Crystal record: Li2RhGaO4 (P-3m1)

This crystal was derived from Li2RhAlO4 (P-3m1; itself made from AgRhO2 by substitution) by replacing Al by Ga.

How was it computed?
Structure relaxed by PBEsol in the program Quantum ESPRESSO. Also run on that structure: G0W0@PBE (VASP). Relaxed separately: the machine-learned potential MACE-MPA-0 and SCAN (VASP).

Computing times, on virtual CPUs of a shared server
Method | k-points | One run
PBEsol (Quantum ESPRESSO) | 9×9×2 | 2.8 min on 2 CPUs
SCAN (VASP) | 9×9×2 | not given
HSE06 (VASP) | 5×5×1 | not given
G0W0@PBE (VASP) | 4×4×1 | not given
MACE-MPA-0 | n/a | under 1 s on 1 CPU
One run is the wall time to compute the 8-atom cell from scratch, at fixed geometry with those k-points, plus any analysis of its bands, orbitals and charges, which differs between methods.

A machine-learned potential finds that this structure, once disturbed, distorts and gains at least 140 meV per atom. The G0W0@PBE gap is rough, as its k-mesh is coarse.

Where are the atoms?
Trigonal, P-3m1 (No. 164), with a = 3.061 Å, c = 11.091 Å
Li 2d (1/3, 2/3, 0.2499)
O 2d (1/3, 2/3, 0.0912), 2d (1/3, 2/3, 0.4091)
Ga 1b (0, 0, 1/2)
Rh 1a (0, 0, 0)

Ga has 6 O at 2.03 Å; Rh has 6 O at 2.04 Å.

What is known of its stability?
At 0 K, MACE-MPA-0 finds it unstable, with imaginary vibration at the zone centre (down to 167i cm⁻¹).

What does the calculation predict?
Property | Method and value
Band gap (eV) | PBEsol gives 0.55, G0W0@PBE gives 1.60, SCAN gives 1.34
Formation energy (eV/atom) | PBEsol gives −1.476, MACE-MPA-0 gives −1.546, SCAN gives −1.676
Volume per atom (Å³) | PBEsol gives 11.25, MACE-MPA-0 gives 11.89, SCAN gives 11.21
Harmonic-mean electron mass (m_e) | PBEsol gives 0.399, SCAN gives 0.411

In PBEsol the gap is nearly direct; the valence edge is mainly Rh d and O p. The hybrid HSE06 in the program VASP disagrees on the band gap, giving 2.53 eV.